Relaxed structures: Ni3Sn2Bi2

Biaxial strain was applied to Ni3Sn2Bi2 in the (010) plane. Positive strain is tensile. Indices refer to the conventional cell of the ordered crystal (C2/m). The atoms and the rest of the lattice relaxed, so that the only stress is the imposed one.

Ni3Sn2Bi2 (C2/m), -1% biaxial strain in the (010) plane, relaxed in PBEsol:
{"group": "C2/m", "cell": {"a": 12.277, "b": 4.128, "c": 5.398, "beta": 106.46}, "sites": [["Bi", "4i", 0.1674, 0, 0.7999], ["Ni", "2a", 0, 0, 0], ["Ni", "4i", 0.215, 0, 0.3339], ["Sn", "4i", 0.0734, 0.5, 0.3046]]}

Ni3Sn2Bi2 (C2/m), -2% biaxial strain in the (010) plane, relaxed in PBEsol:
{"group": "C2/m", "cell": {"a": 12.153, "b": 4.169, "c": 5.343, "beta": 106.46}, "sites": [["Bi", "4i", 0.1676, 0, 0.7987], ["Ni", "2a", 0, 0, 0], ["Ni", "4i", 0.215, 0, 0.3336], ["Sn", "4i", 0.0727, 0.5, 0.3041]]}

Ni3Sn2Bi2 (C2/m), -3% biaxial strain in the (010) plane, relaxed in PBEsol:
{"group": "C2/m", "cell": {"a": 12.029, "b": 4.21, "c": 5.289, "beta": 106.46}, "sites": [["Bi", "4i", 0.1677, 0, 0.7975], ["Ni", "2a", 0, 0, 0], ["Ni", "4i", 0.2152, 0, 0.3331], ["Sn", "4i", 0.0721, 0.5, 0.3037]]}

Ni3Sn2Bi2 (C2/m), -3% biaxial strain in the (010) plane, other dimensions held, relaxed in PBEsol:
{"group": "C2/m", "cell": {"a": 12.029, "b": 4.085, "c": 5.289, "beta": 106.46}, "sites": [["Bi", "4i", 0.1672, 0, 0.7983], ["Ni", "2a", 0, 0, 0], ["Ni", "4i", 0.2149, 0, 0.3334], ["Sn", "4i", 0.0716, 0.5, 0.3051]]}
